Relaxed structures: KZnSb

In KZnSb, every Sb atom was replaced by P or As. Each began in the structure of KZnSb, and the atoms and the lattice relaxed within its symmetry.

KZnSb (P63/mmc), relaxed in LDA (ABINIT):
{"group": "P6_3/mmc", "cell": {"a": 4.437, "c": 10.128}, "sites": [["K", "2a", 0, 0, 0], ["Sb", "2c", "1/3", "2/3", 0.25], ["Zn", "2d", "1/3", "2/3", 0.75]]}

KZnP (P63/mmc), relaxed in PBEsol (VASP):
{"group": "P6_3/mmc", "cell": {"a": 4.042, "c": 10.061}, "sites": [["K", "2a", 0, 0, 0], ["P", "2c", "1/3", "2/3", 0.25], ["Zn", "2d", "1/3", "2/3", 0.75]]}

KZnP (P63/mmc), relaxed in LDA (ABINIT):
{"group": "P6_3/mmc", "cell": {"a": 3.99, "c": 9.811}, "sites": [["K", "2a", 0, 0, 0], ["P", "2c", "1/3", "2/3", 0.25], ["Zn", "2d", "1/3", "2/3", 0.75]]}

KZnAs (P63/mmc), relaxed in LDA (ABINIT):
{"group": "P6_3/mmc", "cell": {"a": 4.136, "c": 9.886}, "sites": [["As", "2c", "1/3", "2/3", 0.25], ["K", "2a", 0, 0, 0], ["Zn", "2d", "1/3", "2/3", 0.75]]}

KZnAs (P63/mmc), held on the lattice of KZnSb, relaxed in PBEsol (VASP) (doubtful):
{"group": "P6_3/mmc", "cell": {"a": 4.5, "c": 10.444}, "sites": [["As", "2c", "1/3", "2/3", 0.25], ["K", "2a", 0, 0, 0], ["Zn", "2d", "1/3", "2/3", 0.75]]}

KZnAs (P63/mmc), held on the lattice of KZnSb, relaxed in LDA (ABINIT):
{"group": "P6_3/mmc", "cell": {"a": 4.437, "c": 10.128}, "sites": [["As", "2c", "1/3", "2/3", 0.25], ["K", "2a", 0, 0, 0], ["Zn", "2d", "1/3", "2/3", 0.75]]}
